Crystal record: MgCu2SiTe3S (Pc)

This crystal was built from MgCu2SiS4 (Pmn21) by replacing 75% of the S by Te in an ordered pattern.

The geometry is from HSE06 (VASP, 500 eV cutoff) under symmetry constraints. Values from r2SCAN (VASP) and the machine-learned potential MACE-MPA-0 follow a separate relaxation.

Computing times, on virtual CPUs of a shared AMD EPYC server
Method | k-points | One run
HSE06 (VASP) | 2×2×2 | 6 min on 16 CPUs
r2SCAN (VASP) | 3×4×4 | 4.8 min on 16 CPUs
mBJ (VASP) | 3×4×4 | 8.1 min on 4 CPUs
MACE-MPA-0 | n/a | under 1 s on 1 CPU
One run is the wall time to compute the 16-atom cell from scratch, at fixed geometry with those k-points, plus any analysis of its bands, orbitals and charges, which differs between methods. Semilocal runs correct the energies, forces and stresses of HSE06 (VASP) for a coarse k-mesh, and a single run's time leaves them out.

Spin-orbit coupling is left out of the properties listed below, though the crystal holds Te. The formation energy's elemental references include the S8 molecule. The HSE06 k-mesh is coarse, which can put its gap about 0.1 eV off.

The crystal is monoclinic, Pc (No. 7), with a = 6.839 Å, b = 7.139 Å, c = 10.708 Å, β = 128.9°. Its sites are Mg 2a (0.545, 0.329, 0.0188); Si 2a (0.000, 0.317, 0.4836); Te 2a (0.112, 0.656, 0.4961), 2a (0.648, 0.302, 0.4996), 2a (0.362, 0.142, 0.7273); S 2a (0.901, 0.173, 0.2735); Cu 2a (0.213, 0.187, 0.2484), 2a (0.767, 0.135, 0.7527).

Property | HSE06 | r2SCAN | MACE-MPA-0
Band gap (eV) | 1.79 | 1.16 | n/a
Formation energy (eV/atom) | −0.491 | −0.442 | −0.382
Volume per atom (Å³) | 25.45 | 25.21 | 26.17
Bulk modulus (GPa) | n/a | n/a | 50

In HSE06 the gap is direct; the valence edge is mainly Te p and Cu d. Local-orbital PBEsol in the program GPAW disagrees on the band gap, giving 0.68 eV.

At 0 K, MACE-MPA-0 finds no imaginary vibration in a supercell of 32 atoms. Its HSE06 energy of mixing from MgCu2SiS4 and MgCu2SiTe4 in the Pmn21 structure is +30 meV/atom.